Relaxed structures: Cu2HgGeSSe3

In Cu2HgGeSSe3, every Ge atom was replaced by Ti or Pb. Each began in the structure of Cu2HgGeSSe3, and the atoms and the lattice relaxed within its symmetry.

Cu2HgGeSSe3 (Cm), relaxed in OFR2 (VASP):
{"group": "Cm", "cell": {"a": 8.038, "b": 8.064, "c": 6.733, "beta": 126.2}, "sites": [["Cu", "4b", 0.002, 0.236, 0.9995], ["Ge", "2a", 0.0003, 0, 0.5176], ["Hg", "2a", 0.0058, 0.5, 0.5157], ["S", "2a", 0.4077, 0.5, 0.7788], ["Se", "2a", 0.3715, 0, 0.7953], ["Se", "4b", 0.3678, 0.2701, 0.2366]]}

Cu2HgGeSSe3 (Cm), relaxed in r2SCAN+SOC (our DFT code):
{"group": "Cm", "cell": {"a": 8.055, "b": 8.086, "c": 6.769, "beta": 126.04}, "sites": [["Cu", "4b", 0.0008, 0.2353, 0.9989], ["Ge", "2a", 0.0009, 0, 0.5177], ["Hg", "2a", 0.0073, 0.5, 0.5158], ["S", "2a", 0.4073, 0.5, 0.7763], ["Se", "2a", 0.3702, 0, "19/24"], ["Se", "4b", 0.3688, 0.2701, 0.2402]]}

Cu2HgGeSSe3 (Cm), relaxed in CAM-B3LYP (our DFT code):
{"group": "Cm", "cell": {"a": 8.083, "b": 8.129, "c": 6.854, "beta": 125.68}, "sites": [["Cu", "4b", 0.0006, 0.2359, 0.9998], ["Ge", "2a", 0.0018, 0, 0.5176], ["Hg", "2a", 0.0058, 0.5, 0.5137], ["S", "2a", 0.4045, 0.5, 0.7656], ["Se", "2a", 0.3637, 0, 0.7817], ["Se", "4b", 0.3738, 0.2723, 0.2507]]}

Cu2HgGeSSe3 (Cm), relaxed in HSE06 (our DFT code):
{"group": "Cm", "cell": {"a": 8.078, "b": 8.12, "c": 6.808, "beta": 125.96}, "sites": [["Cu", "4b", 0.0014, 0.2354, 0.9993], ["Ge", "2a", 0.0012, 0, 0.5179], ["Hg", "2a", 0.0051, 0.5, 0.5144], ["S", "2a", 0.4048, 0.5, 0.7691], ["Se", "2a", 0.3664, 0, 0.7872], ["Se", "4b", 0.3722, 0.2717, 0.2462]]}

Cu2HgGeSSe3 (Cm), relaxed in LDA (CP2K):
{"group": "Cm", "cell": {"a": 7.945, "b": 7.965, "c": 6.68, "beta": 125.96}, "sites": [["Cu", "4b", 0.0005, 0.236, 0.9991], ["Ge", "2a", 0.0002, 0, 0.5167], ["Hg", "2a", 0.0101, 0.5, 0.518], ["S", "2a", 0.408, 0.5, 0.7794], ["Se", "2a", 0.3718, 0, 0.7934], ["Se", "4b", 0.3668, 0.2689, 0.237]]}

Cu2HgTiSSe3 (Cm), relaxed in PBEsol (our DFT code):
{"group": "Cm", "cell": {"a": 7.951, "b": 7.944, "c": 6.797, "beta": 125.28}, "sites": [["Cu", "4b", 0.4996, 0.2623, 0.9988], ["Hg", "2a", 0.0104, 0.5, 0.5103], ["S", "2a", 0.406, 0.5, 0.7834], ["Se", "2a", 0.3738, 0, 0.7869], ["Se", "4b", 0.3664, 0.2721, 0.2381], ["Ti", "2a", 0.0027, 0, 0.5253]]}

Cu2HgTiSSe3 (Cm), relaxed in CAM-B3LYP (our DFT code):
{"group": "Cm", "cell": {"a": 8.125, "b": 8.136, "c": 6.922, "beta": 125.58}, "sites": [["Cu", "4b", 0.0007, 0.2369, 0.9998], ["Hg", "2a", 0.0034, 0.5, 0.509], ["S", "2a", 0.4018, 0.5, 0.7674], ["Se", "2a", 0.3666, 0, 0.7785], ["Se", "4b", 0.3741, 0.2727, 0.251], ["Ti", "2a", 0.0033, 0, 0.5231]]}

Cu2HgTiSSe3 (Cm), relaxed in HSE06 (our DFT code):
{"group": "Cm", "cell": {"a": 8.087, "b": 8.095, "c": 6.873, "beta": 125.63}, "sites": [["Cu", "4b", 0.0008, 0.2366, 0.9992], ["Hg", "2a", 0.0047, 0.5, 0.5095], ["S", "2a", 0.402, 0.5, 0.7715], ["Se", "2a", 0.3694, 0, 0.7826], ["Se", "4b", 0.372, 0.2725, 0.2467], ["Ti", "2a", 0.0032, 0, 0.5242]]}

Cu2HgTiSSe3 (Cm), relaxed in LDA (CP2K):
{"group": "Cm", "cell": {"a": 7.886, "b": 7.879, "c": 6.75, "beta": 125.14}, "sites": [["Cu", "4b", 0.4991, 0.2619, 0.9989], ["Hg", "2a", 0.0121, 0.5, 0.5114], ["S", "2a", 0.4071, 0.5, 0.7834], ["Se", "2a", 0.373, 0, 0.7854], ["Se", "4b", 0.366, 0.2718, 0.2387], ["Ti", "2a", 0.0026, 0, 0.5243]]}

Cu2HgPbSSe3 (Cm), relaxed in PBEsol (our DFT code):
{"group": "Cm", "cell": {"a": 8.181, "b": 8.155, "c": 7.065, "beta": 125.25}, "sites": [["Cu", "4b", 0.0005, 0.2366, 0.9989], ["Hg", "2a", 0.4876, 0, 0.4799], ["Pb", "2a", 0.0003, 0, 0.4855], ["S", "2a", 0.1056, 0, 0.1968], ["Se", "2a", 0.0927, 0.5, 0.1888], ["Se", "4b", 0.144, 0.2569, 0.7858]]}

Cu2HgPbSSe3 (Cm), relaxed in OFR2 (VASP):
{"group": "Cm", "cell": {"a": 8.207, "b": 8.183, "c": 7.083, "beta": 125.32}, "sites": [["Cu", "4b", 0.5, 0.2626, 0.9984], ["Hg", "2a", 0.489, 0, 0.4809], ["Pb", "2a", 0.0005, 0, 0.4853], ["S", "2a", 0.1045, 0, 0.1967], ["Se", "2a", 0.0942, 0.5, 0.1896], ["Se", "4b", 0.1435, 0.2555, 0.7855]]}

Cu2HgPbSSe3 (Cm), relaxed in r2SCAN+SOC (our DFT code):
{"group": "Cm", "cell": {"a": 8.237, "b": 8.22, "c": 7.107, "beta": 125.31}, "sites": [["Cu", "4b", 0.4992, 0.2635, 0.001], ["Hg", "2a", 0.0125, 0.5, 0.52], ["Pb", "2a", 0.4998, 0.5, 0.5141], ["S", "2a", 0.3948, 0.5, 0.8005], ["Se", "2a", 0.4041, 0, 0.8075], ["Se", "4b", 0.3576, 0.2446, 0.2178]]}

Cu2HgPbSSe3 (Cm), relaxed in HSE06 (our DFT code):
{"group": "Cm", "cell": {"a": 8.281, "b": 8.301, "c": 7.074, "beta": 125.56}, "sites": [["Cu", "4b", 0.4993, 0.2642, 0.0005], ["Hg", "2a", 0.011, 0.5, 0.5199], ["Pb", "2a", 0.001, 0, 0.5135], ["S", "2a", 0.3947, 0.5, 0.7893], ["Se", "2a", 0.3963, 0, 0.8028], ["Se", "4b", 0.3616, 0.2492, 0.2266]]}

Cu2HgPbSSe3 (Cm), relaxed in LDA (CP2K):
{"group": "Cm", "cell": {"a": 8.102, "b": 8.088, "c": 6.978, "beta": 125.28}, "sites": [["Cu", "4b", 0.4991, 0.2631, 0.0009], ["Hg", "2a", 0.0133, 0.5, 0.5202], ["Pb", "2a", 0.4999, 0.5, 0.5137], ["S", "2a", 0.3969, 0.5, 0.8004], ["Se", "2a", 0.4017, 0, 0.8075], ["Se", "4b", 0.3574, 0.2466, 0.2181]]}

Cu2HgPbSSe3 (Cm), held on the lattice of Cu2HgGeSSe3, relaxed in r2SCAN (our DFT code):
{"group": "Cm", "cell": {"a": 8.078, "b": 8.104, "c": 6.767, "beta": 126.18}, "sites": [["Cu", "4b", 0.497, 0.2625, 0.9995], ["Hg", "2a", 0.0166, 0.5, 0.5213], ["Pb", "2a", 0.0016, 0, 0.513], ["S", "2a", 0.3987, 0.5, 0.8034], ["Se", "2a", 0.4062, 0, 0.8126], ["Se", "4b", 0.3538, 0.2449, 0.2151]]}

Cu2HgPbSSe3 (Cm), held on the lattice of Cu2HgGeSSe3, relaxed in PBEsol (our DFT code):
{"group": "Cm", "cell": {"a": 8.011, "b": 8.035, "c": 6.728, "beta": 126.06}, "sites": [["Cu", "4b", 0.4986, 0.2632, 0.9996], ["Hg", "2a", 0.0146, 0.5, 0.5223], ["Pb", "2a", 0.0007, 0, 0.5125], ["S", "2a", 0.3961, 0.5, 0.8036], ["Se", "2a", 0.4081, 0, 0.8163], ["Se", "4b", 0.3541, 0.243, 0.2129]]}

Cu2HgPbSSe3 (Cm), held on the lattice of Cu2HgGeSSe3, relaxed in HSE06 (our DFT code):
{"group": "Cm", "cell": {"a": 8.078, "b": 8.12, "c": 6.808, "beta": 125.95}, "sites": [["Cu", "4b", 0.4997, 0.2639, 0.9995], ["Hg", "2a", 0.0115, 0.5, 0.5221], ["Pb", "2a", 0.0004, 0, 0.512], ["S", "2a", 0.3948, 0.5, 0.7919], ["Se", "2a", 0.3987, 0, 0.809], ["Se", "4b", 0.36, 0.2477, 0.2229]]}

Cu2HgPbSSe3 (Cm), held on the lattice of Cu2HgGeSSe3, relaxed in LDA (CP2K):
{"group": "Cm", "cell": {"a": 7.946, "b": 7.966, "c": 6.68, "beta": 125.97}, "sites": [["Cu", "4b", 0.497, 0.2626, 0.9996], ["Hg", "2a", 0.0174, 0.5, 0.5218], ["Pb", "2a", 0.0016, 0, 0.5124], ["S", "2a", 0.3998, 0.5, 0.8014], ["Se", "2a", 0.403, 0, 0.8106], ["Se", "4b", 0.3545, 0.2467, 0.2172]]}
